CrFeP (Pnma)

The starting structure is Materials Project mp-21495.

VASP relaxed the atoms and the lattice in PBE, with PBE PAW potentials (P, Cr_pv, Fe_pv), a 520 eV cutoff, Gaussian smearing of 0.1 eV and 5×7×4 k-points along the computed cell's own vectors. The spins are collinear and spin–orbit coupling is left out, so no moment has an orbital part. An atom's moment is the part within a sphere round it, so the atoms' moments needn't add up to the cell's. In a test, such moments on V to Ni lay typically 0.2 to 0.4 μB from measured ordered moments. In a test, a search of spin orders like the one below ended with antiparallel spins for three in four known antiferromagnets, and with parallel ones for seven in eight ferromagnets.

Computing times, on virtual CPUs of a shared Intel Xeon server
Method | k-points | Work | Runs | Total CPU time
PBE (VASP) | 5×7×4 | 1 cell of 12 atoms, relaxed | 11 | 4.1 h
A total includes any relaxation, mostly from another method's geometry, and further runs for band edges, spin states, other properties or references, whose cells and meshes can differ.

The PBE formation energy is against the pure elements, each relaxed by the same method, and has no fitted corrections. In a test on known compounds, such values lay typically 0.05 eV per atom from measured enthalpies, and over 0.18 in one case of ten. It doesn't show whether the crystal is stable against other compounds.

The crystal is orthorhombic (Pnma). Its 12-atom cell in fractional coordinates:
a, b, c = 5.809, 3.556, 6.565 Å; α, β, γ = 90°, 90°, 90°
P 0.77 0.75 0.1243
P 0.23 0.25 0.8757
P 0.27 0.75 0.3757
P 0.73 0.25 0.6243
Cr 0.4755 0.25 0.1728
Cr 0.5245 0.75 0.8272
Cr 0.9755 0.25 0.3272
Cr 0.0245 0.75 0.6728
Fe 0.1444 0.75 0.0619
Fe 0.8556 0.25 0.9381
Fe 0.6444 0.75 0.4381
Fe 0.3556 0.25 0.5619

Spin moments in μB, in the same order of atoms:
PBE: 0.01 −0.01 −0.01 0.01 2.05 −2.05 −2.05 2.05 −0.04 0.04 0.04 −0.04

Net spin moment of the 12-atom cell: PBE gives 0.00 μB
Formation energy: PBE gives −0.607 eV/atom
Volume: PBE gives 11.30 Å³ per atom

In PBE the state given has antiparallel spins that cancel, and a gap at the computed k-points. Its spins started with sizes of 3 μB on Cr. The crystal was first relaxed from a start with parallel spins, and two other patterns of signs were then tried at that geometry. The lower lay 84 meV per atom of Cr below the first state, so it was relaxed in its turn and is the one given. The first had parallel spins, with a net moment of 3.84 μB for this cell. An order that wasn't tried may lie lower. The relaxation kept the symmetry of the atoms and their starting spins. Any distortions of under 0.02 Å were then averaged out.

The measured lattice constant a is 5.833 Å (Kumar et al., 2004), while PBE gives 5.809 Å. The measured lattice constant b is 3.569 Å (Kumar et al., 2004), while PBE gives 3.556 Å. The measured lattice constant c is 6.658 Å (Kumar et al., 2004), while PBE gives 6.565 Å.